Relaxed structures: Zr3Rh2PdAlIn2

Biaxial strain was applied to Zr3Rh2PdAlIn2 in the (001) plane. Positive strain is tensile. Indices refer to the conventional cell of the ordered crystal (Amm2). On the hexagonal axes of the simpler crystal in which In and Al aren't told apart, (001) is of the type {11-20}. The atoms and the rest of the lattice relaxed, so that the only stress is the imposed one.

Zr3Rh2PdAlIn2 (Amm2), relaxed in HSE06:
{"group": "Amm2", "cell": {"a": 3.41, "b": 13.084, "c": 7.414}, "sites": [["Al", "2b", 0.5, 0, 0.7325], ["In", "4e", 0.5, 0.1339, 0.1358], ["Pd", "2a", 0, 0, 0.9784], ["Rh", "4e", 0.5, 0.1613, 0.5123], ["Zr", "2a", 0, 0, 0.4149], ["Zr", "4d", 0, 0.1959, 0.789]]}

Zr3Rh2PdAlIn2 (Amm2), -2% biaxial strain in the (001) plane, relaxed in r2SCAN:
{"group": "Amm2", "cell": {"a": 3.365, "b": 12.811, "c": 7.571}, "sites": [["Al", "2b", 0.5, 0, 0.2725], ["In", "4e", 0.5, 0.1322, 0.8617], ["Pd", "2a", 0, 0, 0.0271], ["Rh", "4e", 0.5, 0.1629, 0.4891], ["Zr", "2a", 0, 0, 0.5881], ["Zr", "4d", 0, 0.1976, 0.2053]]}

Zr3Rh2PdAlIn2 (Amm2), -2% biaxial strain in the (001) plane, relaxed in PBEsol:
{"group": "Amm2", "cell": {"a": 3.332, "b": 12.729, "c": 7.521}, "sites": [["Al", "2b", 0.5, 0, 0.2738], ["In", "4e", 0.5, 0.1333, 0.8612], ["Pd", "2a", 0, 0, 0.0254], ["Rh", "4e", 0.5, 0.1629, 0.4897], ["Zr", "2a", 0, 0, 0.591], ["Zr", "4d", 0, 0.1972, 0.204]]}

Zr3Rh2PdAlIn2 (Amm2), -2% biaxial strain in the (001) plane, relaxed in HSE06:
{"group": "Amm2", "cell": {"a": 3.341, "b": 12.822, "c": 7.563}, "sites": [["Al", "2b", 0.5, 0, 0.2722], ["In", "4e", 0.5, 0.1325, 0.8617], ["Pd", "2a", 0, 0, 0.027], ["Rh", "4e", 0.5, 0.1629, 0.489], ["Zr", "2a", 0, 0, 0.5874], ["Zr", "4d", 0, 0.1973, 0.206]]}

Zr3Rh2PdAlIn2 (Amm2), -1% biaxial strain in the (001) plane, relaxed in r2SCAN:
{"group": "Amm2", "cell": {"a": 3.4, "b": 12.942, "c": 7.492}, "sites": [["Al", "2b", 0.5, 0, 0.2702], ["In", "4e", 0.5, 0.133, 0.8631], ["Pd", "2a", 0, 0, 0.0244], ["Rh", "4e", 0.5, 0.1621, 0.4886], ["Zr", "2a", 0, 0, 0.5873], ["Zr", "4d", 0, 0.197, 0.2074]]}

Zr3Rh2PdAlIn2 (Amm2), -1% biaxial strain in the (001) plane, relaxed in PBEsol:
{"group": "Amm2", "cell": {"a": 3.366, "b": 12.859, "c": 7.442}, "sites": [["Al", "2b", 0.5, 0, 0.2715], ["In", "4e", 0.5, 0.134, 0.8625], ["Pd", "2a", 0, 0, 0.0227], ["Rh", "4e", 0.5, 0.1621, 0.4891], ["Zr", "2a", 0, 0, 0.5902], ["Zr", "4d", 0, 0.1966, 0.2062]]}

Zr3Rh2PdAlIn2 (Amm2), -1% biaxial strain in the (001) plane, relaxed in HSE06:
{"group": "Amm2", "cell": {"a": 3.375, "b": 12.953, "c": 7.486}, "sites": [["Al", "2b", 0.5, 0, 0.2698], ["In", "4e", 0.5, 0.1332, 0.863], ["Pd", "2a", 0, 0, 0.0243], ["Rh", "4e", 0.5, 0.162, 0.4882], ["Zr", "2a", 0, 0, 0.5862], ["Zr", "4d", 0, 0.1966, 0.2086]]}

Zr3Rh2PdAlIn2 (Amm2), +1% biaxial strain in the (001) plane, relaxed in r2SCAN:
{"group": "Amm2", "cell": {"a": 3.468, "b": 13.204, "c": 7.352}, "sites": [["Al", "2b", 0.5, 0, 0.7343], ["In", "4e", 0.5, 0.1346, 0.1344], ["Pd", "2a", 0, 0, 0.9809], ["Rh", "4e", 0.5, 0.1605, 0.5124], ["Zr", "2a", 0, 0, 0.4147], ["Zr", "4d", 0, 0.1954, 0.7883]]}

Zr3Rh2PdAlIn2 (Amm2), +1% biaxial strain in the (001) plane, relaxed in PBEsol:
{"group": "Amm2", "cell": {"a": 3.434, "b": 13.119, "c": 7.303}, "sites": [["Al", "2b", 0.5, 0, 0.7329], ["In", "4e", 0.5, 0.1354, 0.1348], ["Pd", "2a", 0, 0, 0.9824], ["Rh", "4e", 0.5, 0.1607, 0.5118], ["Zr", "2a", 0, 0, 0.4117], ["Zr", "4d", 0, 0.1953, 0.7899]]}

Zr3Rh2PdAlIn2 (Amm2), +1% biaxial strain in the (001) plane, relaxed in HSE06:
{"group": "Amm2", "cell": {"a": 3.444, "b": 13.215, "c": 7.35}, "sites": [["Al", "2b", 0.5, 0, 0.7347], ["In", "4e", 0.5, 0.1347, 0.1346], ["Pd", "2a", 0, 0, 0.9811], ["Rh", "4e", 0.5, 0.1605, 0.5128], ["Zr", "2a", 0, 0, 0.4161], ["Zr", "4d", 0, 0.1951, 0.7867]]}

Zr3Rh2PdAlIn2 (Amm2), +2% biaxial strain in the (001) plane, relaxed in r2SCAN:
{"group": "Amm2", "cell": {"a": 3.503, "b": 13.334, "c": 7.288}, "sites": [["Al", "2b", 0.5, 0, 0.7365], ["In", "4e", 0.5, 0.1353, 0.1331], ["Pd", "2a", 0, 0, 0.9833], ["Rh", "4e", 0.5, 0.1597, 0.5129], ["Zr", "2a", 0, 0, 0.4159], ["Zr", "4d", 0, 0.1945, 0.7861]]}

Zr3Rh2PdAlIn2 (Amm2), +2% biaxial strain in the (001) plane, relaxed in PBEsol:
{"group": "Amm2", "cell": {"a": 3.468, "b": 13.249, "c": 7.24}, "sites": [["Al", "2b", 0.5, 0, 0.735], ["In", "4e", 0.5, 0.136, 0.1335], ["Pd", "2a", 0, 0, 0.9846], ["Rh", "4e", 0.5, 0.1601, 0.5123], ["Zr", "2a", 0, 0, 0.4129], ["Zr", "4d", 0, 0.1946, 0.7879]]}

Zr3Rh2PdAlIn2 (Amm2), +2% biaxial strain in the (001) plane, relaxed in HSE06:
{"group": "Amm2", "cell": {"a": 3.478, "b": 13.346, "c": 7.289}, "sites": [["Al", "2b", 0.5, 0, 0.7368], ["In", "4e", 0.5, 0.1354, 0.1334], ["Pd", "2a", 0, 0, 0.9833], ["Rh", "4e", 0.5, 0.1598, 0.5134], ["Zr", "2a", 0, 0, 0.4174], ["Zr", "4d", 0, 0.1941, 0.7844]]}

Zr3Rh2PdAlIn2 (Amm2), +2% biaxial strain in the (001) plane, other dimensions held, relaxed in r2SCAN:
{"group": "Amm2", "cell": {"a": 3.503, "b": 13.334, "c": 7.419}, "sites": [["Al", "2b", 0.5, 0, 0.7354], ["In", "4e", 0.5, 0.1349, 0.1345], ["Pd", "2a", 0, 0, 0.981], ["Rh", "4e", 0.5, 0.1596, 0.5136], ["Zr", "2a", 0, 0, 0.4164], ["Zr", "4d", 0, 0.194, 0.7856]]}

Zr3Rh2PdAlIn2 (Amm2), +2% biaxial strain in the (001) plane, other dimensions held, relaxed in PBEsol:
{"group": "Amm2", "cell": {"a": 3.468, "b": 13.249, "c": 7.37}, "sites": [["Al", "2b", 0.5, 0, 0.734], ["In", "4e", 0.5, 0.1357, 0.1348], ["Pd", "2a", 0, 0, 0.9826], ["Rh", "4e", 0.5, 0.1599, 0.5128], ["Zr", "2a", 0, 0, 0.4134], ["Zr", "4d", 0, 0.1942, 0.7874]]}

Zr3Rh2PdAlIn2 (Amm2), +2% biaxial strain in the (001) plane, other dimensions held, relaxed in HSE06:
{"group": "Amm2", "cell": {"a": 3.478, "b": 13.346, "c": 7.415}, "sites": [["Al", "2b", 0.5, 0, 0.7358], ["In", "4e", 0.5, 0.135, 0.1347], ["Pd", "2a", 0, 0, 0.9811], ["Rh", "4e", 0.5, 0.1595, 0.5141], ["Zr", "2a", 0, 0, 0.418], ["Zr", "4d", 0, 0.1935, 0.7838]]}
